Relaxed structures: NaAlO2

Biaxial strain was applied to NaAlO2 in the (0001) plane. Positive strain is tensile. Indices refer to the conventional cell of the ordered crystal (R-3m). The atoms and the rest of the lattice relaxed, so that the only stress is the imposed one.

NaAlO2 (R-3m), -2.4% biaxial strain in the (0001) plane, relaxed in PBE (VASP):
{"group": "R-3m", "cell": {"a": 2.83, "c": 16.197}, "sites": [["Al", "3b", 0, 0, 0.5], ["Na", "3a", 0, 0, 0], ["O", "6c", 0, 0, 0.2299]]}

NaAlO2 (R-3m), -1.2% biaxial strain in the (0001) plane, relaxed in PBE (VASP):
{"group": "R-3m", "cell": {"a": 2.865, "c": 16.139}, "sites": [["Al", "3b", 0, 0, 0.5], ["Na", "3a", 0, 0, 0], ["O", "6c", 0, 0, 0.2297]]}

NaAlO2 (R-3m), +1.2% biaxial strain in the (0001) plane, relaxed in PBE (VASP):
{"group": "R-3m", "cell": {"a": 2.935, "c": 16.022}, "sites": [["Al", "3b", 0, 0, 0.5], ["Na", "3a", 0, 0, 0], ["O", "6c", 0, 0, 0.2294]]}

NaAlO2 (R-3m), +2.4% biaxial strain in the (0001) plane, relaxed in PBE (VASP):
{"group": "R-3m", "cell": {"a": 2.969, "c": 15.963}, "sites": [["Al", "3b", 0, 0, 0.5], ["Na", "3a", 0, 0, 0], ["O", "6c", 0, 0, 0.2292]]}

NaAlO2 (R-3m), +2.4% biaxial strain in the (0001) plane, other dimensions held, relaxed in PBE (VASP):
{"group": "R-3m", "cell": {"a": 2.969, "c": 16.08}, "sites": [["Al", "3b", 0, 0, 0.5], ["Na", "3a", 0, 0, 0], ["O", "6c", 0, 0, 0.2289]]}
